Computed properties of Mg4ZnSiAl4 (Pmma)

This crystal was derived from Mg2GaAl2 (P2/m) by replacing Ga by Zn, then making a 2 + 2 superlattice of Zn and Si (001) planes (on the ordered crystal's own axes).

Our DFT code relaxed the cell in PBEsol, with our DFT code's soft PAW datasets, plane waves to 420 eV, Gaussian smearing of 0.1 eV. A copy was also relaxed with the hybrid HSE06 (our DFT code) and the machine-learned potential PET-OMAD-S.

Computing times, on virtual CPUs of a shared AMD EPYC server
Method | k-points | One run
PBEsol (our DFT code) | 11×7×1 | 54 s on 1 CPU
r2SCAN (GPAW) | 11×7×1 | not given
MS0 (VASP) | 11×7×1 | not given
HSE06 (our DFT code) | 10×7×1 | 2.6 min on 6 CPUs
PET-OMAD-S | n/a | under 1 s on 1 CPU
One run is the wall time to compute the 20-atom cell from scratch, at fixed geometry with those k-points, plus any analysis of its bands, orbitals and charges, which differs between methods.

PBEsol: This metal's shear constants change too much with the k-mesh or smearing to give. HSE06 tends to make a metal's bands too wide and its moments too large, so a GGA is often nearer to measurement. The density of states is a broadened average over interpolated bands, and can be 20% or more from the value at the Fermi level itself.

Method | Formation energy (eV/atom) | Volume per atom (Å³) | Bulk modulus (GPa) | Density of states within 0.4 eV of E_F (states/eV per atom)
PBEsol | 0.034 | 17.97 | n/a | 0.38
HSE06 | 0.051 | 18.29 | 59 | 0.31
PET-OMAD-S | 0.034 | 17.91 | n/a | n/a

It has no band gap in PBEsol. It has none in HSE06 either.

At 0 K, PBEsol finds a vibration that is very soft or unstable, though HSE06 finds no imaginary vibration at the zone centre. In PBEsol it is unstable against its elements.

{"space_group": "Pmma (No. 51)", "abc_angstrom": [4.38, 2.948, 27.835], "angles": [90, 90, 90], "sites": [["Mg", "2e", 0.75, 0, 0.0722], ["Mg", "2e", 0.25, 0, 0.4288], ["Mg", "2e", 0.75, 0, 0.1784], ["Mg", "2e", 0.25, 0, 0.3222], ["Al", "2f", 0.25, 0.5, 0.0275], ["Al", "2f", 0.25, 0.5, 0.5269], ["Al", "2f", 0.25, 0.5, 0.7229], ["Al", "2f", 0.25, 0.5, 0.2227], ["Si", "2f", 0.25, 0.5, 0.125], ["Zn", "2f", 0.25, 0.5, 0.6243]]}